Relaxed structures from a DFT study of As on B's site in BN (F-43m)

They can include metastable forms and reference structures, such as a clean host or a free molecule. Learned potentials proposed many of the starting structures, and made any amorphous part.

A periodic cell (AsB139N140, charge +1, atomic moments summing to 0.6 μB), relaxed in r2SCAN:
280
Lattice="0 -10.829 -7.2194 10.829 7.2194 0 7.2194 0 10.829" pbc="T T T"
N 2.746 -8.083 -6.312
N 1.115 -9.801 -6.191
N 9.8 -4.723 -6.192
B 3.632 -9.013 -5.401
B 1.817 -7.197 -5.407
B 5.415 -7.217 -5.41
B 7.199 -5.423 -5.407
B 8.977 -3.623 -5.369
B 10.844 -1.758 -5.369
N 2.745 -9.923 -4.473
N 0.91 -8.094 -4.487
N 4.519 -8.116 -4.503
N 2.711 -6.306 -4.506
N 6.311 -6.317 -4.505
N 4.511 -4.505 -4.509
N 8.095 -4.518 -4.486
N 6.314 -2.705 -4.511
N 9.933 -2.714 -4.509
B 1.814 -9.016 -3.59
B 3.611 -7.212 -3.605
B 7.216 -7.221 -3.603
B 1.804 -5.407 -3.605
B 5.409 -5.409 -3.605
B 9.016 -5.424 -3.589
B 3.608 -3.605 -3.607
B 7.204 -3.607 -3.596
B 10.83 -3.612 -3.599
B 5.413 -1.801 -3.608
B 9.021 -1.801 -3.602
B 10.829 0.016 -3.595
N 2.708 -8.114 -2.701
N 6.316 -8.119 -2.702
N 4.508 -6.31 -2.705
N 8.117 -6.319 -2.7
N 2.705 -4.506 -2.703
N 6.309 -4.506 -2.702
N 9.925 -4.514 -2.705
N 4.51 -2.703 -2.704
N 8.12 -2.706 -2.705
N 11.731 -2.706 -2.707
N 6.317 -0.902 -2.707
N 9.925 -0.9 -2.706
N 8.12 0.9 -2.708
N 11.73 0.912 -2.699
B 3.607 -9.02 -1.804
B 5.412 -7.211 -1.807
B 3.607 -5.41 -1.801
B 7.215 -5.406 -1.804
B 10.829 -5.416 -1.801
B 1.802 -3.613 -1.801
B 5.411 -3.606 -1.8
B 9.023 -3.607 -1.802
B 12.629 -3.611 -1.806
B 3.614 -1.803 -1.802
B 7.218 -1.803 -1.802
B 10.826 -1.802 -1.802
B 5.418 0 -1.805
B 9.021 0 -1.803
B 12.631 0.006 -1.799
B 7.216 1.8 -1.807
B 10.825 1.805 -1.801
N 4.506 -8.113 -0.908
N 8.122 -8.117 -0.904
N 2.703 -6.311 -0.9
N 6.314 -6.303 -0.91
N 9.927 -6.316 -0.902
N 4.509 -4.507 -0.899
N 8.122 -4.508 -0.902
N 11.729 -4.512 -0.903
N 2.709 -2.709 -0.896
N 6.316 -2.705 -0.9
N 9.925 -2.705 -0.902
N 13.524 -2.705 -0.913
N 0.94 -0.941 -0.94
N 4.514 -0.902 -0.9
N 8.12 -0.902 -0.901
N 11.727 -0.899 -0.903
N 6.315 0.9 -0.902
N 9.922 0.903 -0.901
N 8.114 2.7 -0.903
N 11.727 2.709 -0.898
N 9.915 4.498 -0.904
B 5.403 -9.011 -0.022
B 3.604 -7.212 -0.002
B 7.219 -7.195 -0.019
B 5.413 -5.406 -0.001
B 9.027 -5.409 -0.001
B 12.63 -5.416 -0.002
B 3.613 -3.613 0.007
B 7.22 -3.607 0.001
B 10.827 -3.607 -0.001
B 14.415 -3.609 -0.021
B 1.83 -1.832 0.023
B 5.418 -1.805 0.004
B 9.023 -1.803 0.002
B 12.625 -1.802 -0.004
B 3.624 0 0.004
B 7.218 -0.002 0.002
B 10.824 0.001 0.001
B 5.413 1.801 0
B 9.018 1.799 0.002
B 12.63 1.805 0.004
B 7.196 3.588 0.001
B 10.824 3.596 0.005
B 8.964 5.333 0
N 6.313 -8.083 0.865
N 4.507 -6.308 0.899
N 8.124 -6.31 0.899
N 11.731 -6.316 0.901
N 2.706 -4.513 0.906
N 6.317 -4.509 0.903
N 9.927 -4.508 0.901
N 13.53 -4.513 0.898
N 4.515 -2.709 0.906
N 8.121 -2.706 0.903
N 11.729 -2.705 0.9
N 15.302 -2.702 0.863
N 2.72 -0.906 0.913
N 6.317 -0.903 0.906
N 9.924 -0.901 0.903
N 13.526 -0.895 0.897
N 4.513 0.902 0.908
N 8.118 0.9 0.906
N 11.726 0.904 0.904
N 6.305 2.697 0.906
N 9.92 2.703 0.907
N 8.082 4.474 0.907
N 11.731 4.499 0.913
B 7.22 -8.965 1.723
B 16.184 -3.609 1.722
B 5.408 -7.197 1.794
B 9.033 -7.208 1.797
B 7.222 -5.408 1.802
B 10.83 -5.409 1.802
B 5.418 -3.61 1.808
B 9.025 -3.607 1.804
B 12.628 -3.608 1.801
B 3.623 -1.814 1.816
B 7.221 -1.806 1.807
B 10.826 -1.804 1.805
B 14.416 -1.796 1.792
B 5.418 -0.003 1.811
B 9.022 -0.002 1.807
B 12.626 0.004 1.805
B 7.214 1.797 1.809
B 10.825 1.8 1.81
B 14.436 1.808 1.807
B 9.01 3.585 1.818
B 12.639 3.596 1.816
B 1.886 -0.001 1.865
B 10.827 5.333 1.864
N 6.19 -9.8 2.495
N 8.126 -8.12 2.705
N 6.317 -6.313 2.704
N 9.931 -6.31 2.706
N 4.513 -4.512 2.709
N 8.123 -4.51 2.707
N 11.731 -4.509 2.706
N 15.339 -4.514 2.703
N 6.319 -2.709 2.71
N 9.926 -2.706 2.708
N 13.532 -2.705 2.703
N 4.517 -0.905 2.715
N 8.12 -0.903 2.71
N 11.729 -0.901 2.707
N 15.314 -0.875 2.698
N 6.315 0.9 2.713
N 9.924 0.9 2.711
N 13.528 0.909 2.707
N 8.114 2.697 2.716
N 11.728 2.702 2.715
N 9.92 4.474 2.746
N 13.538 4.508 2.712
N 11.733 6.314 2.708
B 9.107 -8.965 3.61
B 7.223 -7.206 3.606
B 10.85 -7.195 3.61
B 5.415 -5.412 3.61
B 9.028 -5.407 3.608
B 12.634 -5.409 3.608
B 7.221 -3.61 3.61
B 10.829 -3.606 3.609
B 14.427 -3.61 3.606
B 5.418 -1.809 3.613
B 9.024 -1.805 3.61
B 12.629 -1.803 3.609
B 16.197 -1.757 3.593
B 3.63 -0.001 3.633
B 7.219 -0.003 3.613
B 10.827 -0.001 3.611
B 14.424 0.015 3.608
B 5.419 1.806 3.617
B 9.022 1.797 3.617
B 12.631 1.804 3.613
B 10.827 3.588 3.634
B 14.441 3.605 3.614
B 12.639 5.406 3.62
As 17.93 -3.49 3.728
N 8.126 -6.313 4.512
N 11.742 -6.304 4.514
N 6.317 -4.513 4.512
N 9.928 -4.508 4.513
N 13.535 -4.51 4.512
N 4.512 -2.71 4.513
N 8.122 -2.707 4.513
N 11.73 -2.705 4.513
N 15.337 -2.713 4.503
N 6.318 -0.905 4.515
N 9.925 -0.903 4.514
N 13.534 -0.901 4.511
N 17.154 -0.898 4.503
N 4.521 0.904 4.525
N 8.12 0.899 4.516
N 11.73 0.9 4.514
N 15.34 0.904 4.511
N 9.925 2.696 4.525
N 13.536 2.706 4.514
N 11.732 4.508 4.518
N 13.537 6.314 4.516
B 7.219 -5.412 5.414
B 10.832 -5.405 5.417
B 5.413 -3.613 5.413
B 9.024 -3.607 5.414
B 12.631 -3.605 5.415
B 7.219 -1.807 5.412
B 10.828 -1.803 5.415
B 14.431 -1.801 5.416
B 5.417 -0.002 5.417
B 9.025 -0.001 5.414
B 12.633 0.001 5.415
B 16.241 0.008 5.415
B 7.22 1.807 5.414
B 10.831 1.8 5.419
B 14.437 1.805 5.415
B 9.024 3.608 5.418
B 12.635 3.607 5.418
B 14.437 5.409 5.415
N 8.121 -4.511 6.317
N 6.315 -2.711 6.314
N 9.925 -2.705 6.319
N 8.121 -0.903 6.318
N 11.732 -0.902 6.317
N 15.344 -0.904 6.313
N 6.316 0.905 6.318
N 9.928 0.901 6.318
N 13.537 0.901 6.316
N 17.146 0.904 6.317
N 11.732 2.706 6.319
N 15.34 2.705 6.316
N 13.535 4.51 6.318
N 15.336 6.315 6.313
B 7.215 -3.616 7.214
B 9.023 -1.804 7.216
B 7.219 0.001 7.207
B 10.835 0.002 7.215
B 14.438 0 7.219
B 9.033 1.813 7.208
B 12.637 1.805 7.218
B 16.24 1.803 7.218
B 10.832 3.612 7.217
B 14.435 3.606 7.216
B 16.234 5.405 7.206
N 8.116 -2.71 8.12
N 6.307 -0.905 8.109
N 9.929 -0.898 8.121
N 8.124 0.911 8.11
N 11.735 0.903 8.12
N 9.93 2.71 8.12
N 13.536 2.706 8.121
N 17.142 2.704 8.121
N 15.337 4.508 8.119
B 7.198 -1.832 8.998
B 9.051 0.02 8.999
B 10.843 1.813 9.016
B 12.634 3.61 9.02
B 16.232 3.595 9.017
B 14.428 5.408 9.016
N 9.941 0.911 9.926
N 11.736 2.712 9.926
N 13.532 4.511 9.924

A periodic cell (AsB63N64, charge +2), relaxed in HSE06:
128
Lattice="-7.2194 0 7.2194 0 7.2194 7.2194 -7.2194 7.2194 0" pbc="T T T"
B -1.862 1.862 0.017
B -3.61 3.609 0.007
B -5.357 5.356 0.017
B -3.62 1.813 1.815
B -5.406 3.598 1.815
B -1.813 3.62 1.815
B -3.599 5.405 1.815
B -1.861 0.016 1.862
B -0.017 1.861 1.862
B -7.202 5.357 1.862
B -5.358 7.202 1.862
N -2.709 2.708 2.708
N -4.51 4.51 2.708
N -6.315 6.314 2.711
N -8.124 8.123 2.711
B -3.609 0.005 3.61
B -5.406 1.812 3.601
B -1.813 1.813 3.622
B -7.214 3.609 3.61
B -3.61 3.609 3.611
B -0.005 3.609 3.61
B -9.024 5.414 3.622
B -5.406 5.406 3.621
B -1.813 5.406 3.601
B -7.219 7.219 3.626
B -3.61 7.213 3.61
B -5.414 9.024 3.622
N -4.511 2.708 4.51
N -6.315 4.512 4.511
N -2.709 4.51 4.51
N -8.121 6.317 4.512
N -4.512 6.315 4.512
N -9.927 8.123 4.512
N -6.317 8.121 4.512
N -8.123 9.926 4.511
B -5.357 0.014 5.358
B -3.6 1.812 5.408
B -7.205 1.862 5.358
B -9.025 3.622 5.414
B -5.406 3.619 5.408
B -1.813 3.599 5.408
B -10.816 5.413 5.414
B -7.217 5.417 5.418
B -3.62 5.406 5.408
B -0.015 5.357 5.358
B -9.021 7.221 5.418
B -5.417 7.216 5.418
B -1.862 7.204 5.358
B -7.222 9.021 5.418
B -3.622 9.024 5.414
B -5.414 10.816 5.414
N -6.316 2.71 6.314
N -8.122 4.513 6.316
N -4.512 4.512 6.314
N -9.925 6.317 6.316
N -6.317 6.317 6.316
N -2.711 6.315 6.314
N -11.728 8.123 6.314
N -8.122 8.121 6.316
N -4.513 8.121 6.316
N -9.926 9.926 6.314
N -6.317 9.925 6.316
N -8.123 11.727 6.314
B -5.358 1.861 7.205
B -7.22 3.625 7.22
B -3.61 3.609 7.216
B -9.021 5.417 7.223
B -5.417 5.417 7.218
B -1.861 5.358 7.205
B -10.814 7.218 7.22
B -7.219 7.219 7.22
B -3.625 7.219 7.22
B -9.021 9.021 7.218
B -5.417 9.021 7.223
B -7.219 10.813 7.22
N -8.124 2.711 8.123
N -9.926 4.512 8.123
N -6.317 4.513 8.12
N -11.727 6.314 8.123
N -8.122 6.316 8.121
N -4.513 6.317 8.12
N -9.925 8.121 8.12
N -6.317 8.121 8.121
N -2.711 8.124 8.123
N -11.718 9.939 8.12
N -8.121 9.925 8.12
N -4.512 9.926 8.123
N -9.94 11.718 8.12
N -6.315 11.726 8.123
N -13.444 8.214 8.216
N -8.214 13.442 8.216
B -5.414 3.621 9.025
B -7.222 5.417 9.022
B -3.622 5.414 9.025
B -9.021 7.216 9.022
B -5.417 7.221 9.022
B -10.817 9.024 9.025
B -7.217 9.021 9.022
B -9.024 10.816 9.025
N -8.124 4.512 9.926
N -9.926 6.314 9.926
N -6.317 6.317 9.924
N -11.718 8.121 9.939
N -8.121 8.121 9.924
N -4.512 8.123 9.926
N -13.536 9.939 9.939
N -9.926 9.925 9.925
N -6.315 9.926 9.926
N -11.732 11.731 9.925
N -8.122 11.718 9.939
N -9.94 13.536 9.938
B -5.414 5.413 10.817
B -7.219 7.219 10.815
B -9.025 9.024 10.817
B -10.829 10.828 10.829
N -8.123 6.315 11.727
N -9.94 8.121 11.717
N -6.315 8.123 11.727
N -11.732 9.925 11.73
N -8.122 9.94 11.716
N -13.536 11.717 11.716
N -9.926 11.732 11.73
N -11.718 13.536 11.717
N -8.218 8.218 13.441
N -13.44 13.439 13.441
N -9.94 9.94 13.535
N -11.718 11.717 13.535
As -7.219 7.219 14.437

A periodic cell (AsB63N64, charge +1, net moment 1 μB), relaxed in HSE06:
128
Lattice="-7.2194 0 7.2194 0 7.2194 7.2194 -7.2194 7.2194 0" pbc="T T T"
B -3.613 3.619 0.006
B -5.388 5.394 0.023
As -0.114 0.12 0.12
B -3.608 1.805 1.807
B -5.402 3.6 1.812
N -2.697 2.703 2.703
N -4.503 4.509 2.707
N -6.31 6.316 2.706
N -8.109 8.114 2.71
B -5.402 1.81 3.602
B -7.214 3.612 3.613
B -3.601 3.607 3.609
B -9.025 5.413 3.628
B -5.403 5.408 3.616
B -10.833 7.223 3.62
B -7.212 7.218 3.621
B -3.606 7.219 3.613
B -9.019 9.025 3.615
B -5.407 9.031 3.628
B -7.218 10.838 3.62
N -4.503 2.708 4.509
N -6.309 4.513 4.512
N -2.702 4.509 4.509
N -8.116 6.317 4.514
N -4.508 6.315 4.512
N -9.919 8.123 4.511
N -6.311 8.122 4.514
N -8.117 9.925 4.511
B -5.388 0.021 5.396
B -9.026 3.627 5.414
B -5.403 3.616 5.41
B -10.825 5.422 5.423
B -7.212 5.417 5.418
B -3.61 5.408 5.41
B -0.015 5.394 5.396
B -9.017 7.222 5.418
B -5.411 7.218 5.418
B -10.813 9.029 5.409
B -7.216 9.022 5.418
B -3.621 9.031 5.414
B -9.024 10.819 5.409
B -5.416 10.831 5.423
N -6.309 2.708 6.315
N -8.116 4.515 6.316
N -4.508 4.513 6.314
N -9.92 6.32 6.32
N -6.312 6.318 6.317
N -2.703 6.315 6.315
N -11.714 8.13 6.316
N -8.117 8.122 6.318
N -4.51 8.122 6.316
N -9.92 9.926 6.315
N -6.314 9.926 6.319
N -8.124 11.72 6.316
B -7.212 3.621 7.219
B -9.017 5.417 7.223
B -5.411 5.417 7.219
B -10.812 7.222 7.224
B -7.214 7.22 7.221
B -3.615 7.217 7.219
B -9.018 9.024 7.22
B -5.411 9.023 7.223
B -12.553 9.078 7.221
B -10.825 10.831 7.221
B -7.216 10.818 7.224
B -9.072 12.559 7.22
N -8.109 2.711 8.114
N -9.919 4.512 8.122
N -6.311 4.515 8.122
N -11.714 6.316 8.129
N -8.117 6.319 8.122
N -4.51 6.316 8.122
N -9.92 8.125 8.125
N -6.313 8.122 8.122
N -2.705 8.114 8.114
N -8.119 9.926 8.125
N -4.506 9.925 8.123
N -11.701 9.956 8.125
N -9.95 11.707 8.125
N -6.31 11.72 8.129
N -13.327 8.245 8.243
N -8.239 13.334 8.241
B -9.019 3.614 9.026
B -5.406 3.627 9.033
B -10.813 5.408 9.031
B -7.216 5.417 9.024
B -3.621 5.412 9.032
B -9.018 7.219 9.025
B -5.411 7.221 9.024
B -10.812 9.032 9.033
B -7.213 9.024 9.025
B -9.026 10.818 9.033
B -12.554 7.219 9.078
B -14.421 9.068 9.069
B -7.213 12.561 9.078
B -9.063 14.427 9.069
N -8.117 4.512 9.925
N -9.92 6.316 9.926
N -6.314 6.32 9.926
N -8.119 8.125 9.926
N -4.506 8.123 9.925
N -9.925 9.931 9.93
N -6.31 9.926 9.926
N -11.733 11.739 9.936
N -11.701 8.126 9.955
N -13.528 9.953 9.952
N -8.12 11.708 9.955
N -9.947 13.534 9.952
B -9.024 5.408 10.821
B -5.416 5.422 10.833
B -7.216 7.222 10.819
B -9.026 9.032 10.819
B -10.83 10.835 10.836
N -8.124 6.317 11.721
N -9.95 8.126 11.707
N -6.311 8.13 11.721
N -11.733 9.936 11.738
N -8.12 9.956 11.708
N -13.538 11.737 11.737
N -9.93 11.739 11.738
N -11.731 13.544 11.737
B -9.072 7.219 12.562
B -7.213 9.078 12.562
N -8.24 8.244 13.336
N -9.947 9.952 13.533
N -11.731 11.737 13.544
N -13.497 13.502 13.505
B -9.063 9.069 14.429

A periodic cell (AsB63N64), relaxed in HSE06:
128
Lattice="-7.2194 0 7.2194 0 7.2194 7.2194 -7.2194 7.2194 0" pbc="T T T"
B -5.41 5.416 0.019
As -0.201 0.209 0.212
B -5.403 3.6 1.807
N -2.696 2.702 2.701
N -4.503 4.508 2.705
N -6.311 6.317 2.701
N -8.108 8.113 2.727
B -5.403 1.805 3.602
B -7.217 3.612 3.614
B -3.6 3.606 3.607
B -9.027 5.412 3.626
B -5.406 5.411 3.611
B -10.833 7.219 3.621
B -7.212 7.218 3.618
B -9.014 9.019 3.615
B -5.406 9.033 3.626
N -4.503 2.706 4.507
N -6.309 4.513 4.511
N -2.701 4.508 4.507
N -8.116 6.315 4.515
N -4.508 6.314 4.511
N -9.919 8.121 4.511
N -6.309 8.122 4.515
N -8.116 9.925 4.511
B -5.408 0.018 5.417
B -9.027 3.625 5.413
B -5.405 3.612 5.411
B -10.832 5.423 5.425
B -7.213 5.415 5.416
B -3.607 5.41 5.411
B -0.012 5.414 5.417
B -9.017 7.22 5.416
B -5.409 7.218 5.416
B -10.814 9.025 5.409
B -7.214 9.023 5.416
B -3.619 9.033 5.413
B -9.019 10.82 5.409
B -5.417 10.838 5.424
N -6.309 2.705 6.315
N -8.116 4.516 6.315
N -4.508 4.512 6.313
N -9.919 6.32 6.319
N -6.312 6.318 6.317
N -2.7 6.314 6.314
N -11.708 8.13 6.313
N -8.116 8.122 6.317
N -4.511 8.122 6.314
N -9.919 9.925 6.314
N -6.313 9.926 6.319
N -8.124 11.714 6.313
B -10.832 3.619 7.221
B -7.211 3.618 7.219
B -9.017 5.415 7.221
B -5.409 5.415 7.22
B -10.814 7.221 7.223
B -7.214 7.219 7.221
B -3.613 7.216 7.219
B -9.019 9.024 7.22
B -5.41 9.023 7.221
B -12.539 9.071 7.23
B -10.826 10.832 7.224
B -7.216 10.82 7.223
B -9.065 12.545 7.229
N -8.107 2.728 8.113
N -9.919 4.512 8.121
N -6.308 4.517 8.121
N -11.709 6.314 8.129
N -8.116 6.318 8.122
N -4.511 6.315 8.121
N -9.919 8.125 8.125
N -6.312 8.122 8.121
N -2.722 8.112 8.113
N -8.12 9.925 8.125
N -4.506 9.925 8.121
N -11.692 9.965 8.126
N -9.958 11.698 8.126
N -6.308 11.715 8.129
N -13.257 8.252 8.245
N -8.246 13.265 8.243
B -9.013 3.613 9.021
B -10.814 5.408 9.026
B -7.214 5.415 9.025
B -9.018 7.219 9.026
B -5.409 7.22 9.025
B -14.417 9.045 9.046
B -10.813 9.034 9.035
B -7.213 9.024 9.026
B -3.608 9.019 9.021
B -12.624 10.844 9.034
B -9.028 10.819 9.035
B -10.839 12.63 9.034
B -9.04 14.423 9.047
B -12.542 7.229 9.069
B -7.224 12.55 9.069
N -8.116 4.512 9.925
N -9.92 6.314 9.925
N -6.313 6.319 9.926
N -8.12 8.125 9.925
N -4.506 8.121 9.925
N -9.925 9.932 9.932
N -6.309 9.925 9.925
N -11.734 11.74 9.939
N -11.693 8.127 9.964
N -13.525 9.954 9.953
N -8.121 11.7 9.963
N -9.948 13.531 9.953
B -9.019 5.408 10.822
B -5.417 5.423 10.841
B -10.826 7.222 10.833
B -7.216 7.221 10.822
B -9.028 9.034 10.821
B -14.433 10.838 10.84
B -10.831 10.838 10.839
N -8.124 6.314 11.715
N -9.957 8.127 11.7
N -6.308 8.13 11.715
N -11.734 9.939 11.74
N -8.121 9.963 11.701
N -13.54 11.742 11.742
N -9.933 11.74 11.74
N -11.737 13.546 11.743
B -9.064 7.227 12.551
B -7.222 9.069 12.552
N -8.242 8.246 13.271
N -9.947 9.953 13.531
N -11.736 11.742 13.546
N -13.524 13.53 13.532
B -9.04 9.046 14.426

A periodic cell (AsB63N64, charge +2), relaxed in DD-RSH-CAM:
128
Lattice="-7.2194 0 7.2194 0 7.2194 7.2194 -7.2194 7.2194 0" pbc="T T T"
B -1.862 1.862 0.017
B -3.61 3.609 0.007
B -5.357 5.356 0.018
B -3.62 1.813 1.815
B -5.406 3.598 1.815
B -1.813 3.62 1.815
B -3.599 5.405 1.815
B -1.861 0.017 1.863
B -0.017 1.861 1.863
B -7.202 5.357 1.863
B -5.358 7.202 1.863
N -2.709 2.708 2.708
N -4.51 4.51 2.708
N -6.315 6.314 2.711
N -8.124 8.123 2.711
B -3.609 0.005 3.61
B -5.406 1.813 3.601
B -1.813 1.813 3.622
B -7.214 3.609 3.61
B -3.61 3.609 3.611
B -0.005 3.609 3.61
B -9.024 5.414 3.623
B -5.406 5.405 3.622
B -1.813 5.406 3.601
B -7.219 7.219 3.626
B -3.61 7.213 3.61
B -5.414 9.024 3.623
N -4.511 2.708 4.51
N -6.315 4.512 4.511
N -2.709 4.51 4.51
N -8.121 6.317 4.512
N -4.512 6.315 4.511
N -9.927 8.123 4.511
N -6.317 8.121 4.512
N -8.123 9.926 4.511
B -5.357 0.014 5.358
B -3.599 1.812 5.407
B -7.204 1.862 5.358
B -9.025 3.622 5.415
B -5.406 3.62 5.407
B -1.813 3.599 5.408
B -10.816 5.413 5.415
B -7.217 5.417 5.418
B -3.62 5.406 5.407
B -0.015 5.356 5.358
B -9.021 7.221 5.418
B -5.417 7.216 5.418
B -1.862 7.204 5.358
B -7.222 9.021 5.418
B -3.622 9.024 5.415
B -5.414 10.816 5.415
N -6.315 2.711 6.314
N -8.121 4.513 6.316
N -4.512 4.512 6.314
N -9.925 6.317 6.316
N -6.317 6.317 6.316
N -2.711 6.315 6.314
N -11.728 8.123 6.314
N -8.122 8.121 6.316
N -4.513 8.121 6.316
N -9.926 9.926 6.314
N -6.317 9.924 6.316
N -8.123 11.727 6.314
B -5.358 1.861 7.205
B -7.22 3.625 7.22
B -3.61 3.609 7.216
B -9.021 5.417 7.223
B -5.417 5.417 7.218
B -1.861 5.357 7.205
B -10.814 7.218 7.22
B -7.219 7.219 7.22
B -3.625 7.219 7.22
B -9.021 9.021 7.218
B -5.417 9.021 7.223
B -7.219 10.813 7.22
N -8.124 2.711 8.123
N -9.926 4.512 8.123
N -6.317 4.513 8.12
N -11.727 6.314 8.123
N -8.122 6.317 8.12
N -4.513 6.317 8.12
N -9.925 8.12 8.12
N -6.317 8.121 8.121
N -2.712 8.124 8.123
N -11.719 9.939 8.12
N -8.121 9.925 8.12
N -4.512 9.926 8.123
N -9.939 11.718 8.12
N -6.314 11.726 8.123
N -13.445 8.213 8.215
N -8.213 13.443 8.215
B -5.414 3.622 9.025
B -7.222 5.417 9.022
B -3.622 5.414 9.025
B -9.021 7.216 9.022
B -5.417 7.222 9.022
B -10.817 9.024 9.025
B -7.216 9.021 9.022
B -9.024 10.816 9.025
N -8.124 4.512 9.926
N -9.926 6.314 9.925
N -6.317 6.317 9.924
N -11.718 8.12 9.938
N -8.121 8.121 9.924
N -4.512 8.123 9.926
N -13.537 9.939 9.938
N -9.926 9.925 9.924
N -6.315 9.926 9.925
N -11.732 11.731 9.924
N -8.121 11.718 9.938
N -9.939 13.536 9.938
B -5.414 5.414 10.817
B -7.219 7.219 10.815
B -9.025 9.024 10.817
B -10.829 10.828 10.829
N -8.123 6.315 11.727
N -9.94 8.121 11.717
N -6.315 8.123 11.727
N -11.732 9.925 11.731
N -8.122 9.94 11.717
N -13.536 11.718 11.717
N -9.926 11.732 11.73
N -11.718 13.536 11.717
N -8.217 8.217 13.442
N -13.441 13.44 13.443
N -9.94 9.94 13.535
N -11.718 11.717 13.535
As -7.219 7.219 14.437

A periodic cell (AsB63N64, charge +1, net moment 1 μB), relaxed in DD-RSH-CAM:
128
Lattice="-7.2194 0 7.2194 0 7.2194 7.2194 -7.2194 7.2194 0" pbc="T T T"
B -3.612 3.618 0.006
B -5.388 5.394 0.023
As -0.114 0.12 0.121
B -3.609 1.806 1.808
B -5.402 3.6 1.812
N -2.698 2.704 2.703
N -4.503 4.509 2.707
N -6.31 6.316 2.706
N -8.109 8.115 2.712
B -5.402 1.81 3.602
B -7.214 3.612 3.613
B -3.602 3.607 3.609
B -9.025 5.413 3.628
B -5.403 5.409 3.617
B -1.804 5.408 3.602
B -10.832 7.223 3.62
B -7.212 7.218 3.621
B -3.606 7.22 3.613
B -9.019 9.025 3.616
B -5.407 9.031 3.628
B -7.218 10.838 3.62
N -4.503 2.708 4.509
N -6.31 4.513 4.512
N -2.702 4.509 4.509
N -8.116 6.317 4.514
N -4.508 6.315 4.512
N -9.92 8.123 4.512
N -6.311 8.122 4.514
N -8.117 9.925 4.512
B -5.388 0.021 5.396
B -9.025 3.627 5.414
B -5.403 3.616 5.41
B -10.825 5.422 5.423
B -7.212 5.417 5.418
B -3.61 5.408 5.41
B -0.015 5.394 5.396
B -9.017 7.222 5.419
B -5.411 7.218 5.418
B -10.814 9.03 5.41
B -7.216 9.022 5.419
B -3.621 9.031 5.414
B -9.024 10.819 5.41
B -5.416 10.831 5.423
N -6.31 2.708 6.315
N -8.116 4.516 6.316
N -4.508 4.513 6.314
N -9.92 6.32 6.319
N -6.312 6.318 6.317
N -2.703 6.315 6.315
N -11.714 8.129 6.316
N -8.117 8.122 6.318
N -4.51 8.122 6.316
N -9.921 9.926 6.315
N -6.314 9.926 6.319
N -8.124 11.72 6.316
B -7.212 3.621 7.22
B -9.017 5.417 7.223
B -5.411 5.417 7.219
B -10.812 7.222 7.223
B -7.214 7.22 7.221
B -3.615 7.218 7.22
B -9.018 9.024 7.22
B -5.412 9.023 7.223
B -12.553 9.078 7.221
B -10.825 10.831 7.222
B -7.216 10.817 7.223
B -9.071 12.559 7.221
N -8.109 2.713 8.114
N -9.92 4.512 8.123
N -6.311 4.516 8.122
N -11.714 6.316 8.129
N -8.117 6.319 8.122
N -4.51 6.317 8.122
N -9.92 8.125 8.124
N -6.313 8.122 8.122
N -2.707 8.115 8.115
N -8.119 9.925 8.124
N -4.507 9.926 8.123
N -11.701 9.955 8.125
N -9.949 11.707 8.125
N -6.31 11.72 8.129
N -13.331 8.242 8.239
N -8.236 13.337 8.238
B -9.019 3.615 9.027
B -5.407 3.627 9.032
B -10.813 5.408 9.032
B -7.216 5.417 9.024
B -3.621 5.413 9.032
B -9.018 7.219 9.025
B -5.411 7.222 9.024
B -10.812 9.031 9.033
B -7.213 9.024 9.025
B -9.026 10.818 9.032
B -12.554 7.219 9.078
B -14.422 9.067 9.068
B -7.213 12.561 9.077
B -9.062 14.428 9.069
N -8.117 4.513 9.925
N -9.92 6.316 9.926
N -6.314 6.32 9.926
N -8.119 8.125 9.925
N -4.507 8.123 9.925
N -9.925 9.93 9.93
N -6.31 9.926 9.926
N -11.733 11.739 9.935
N -11.702 8.125 9.954
N -13.528 9.951 9.951
N -8.12 11.708 9.954
N -9.946 13.535 9.95
B -5.416 5.422 10.833
B -7.216 7.222 10.819
B -9.026 9.031 10.819
B -10.83 10.835 10.837
N -8.124 6.317 11.721
N -9.949 8.126 11.708
N -6.311 8.13 11.721
N -11.733 9.936 11.738
N -8.12 9.955 11.708
N -13.538 11.737 11.736
N -9.93 11.739 11.738
N -11.731 13.544 11.736
B -9.072 7.219 12.562
B -7.214 9.077 12.562
N -8.236 8.241 13.34
N -9.945 9.951 13.533
N -11.73 11.736 13.544
N -13.498 13.503 13.506
B -9.062 9.068 14.43
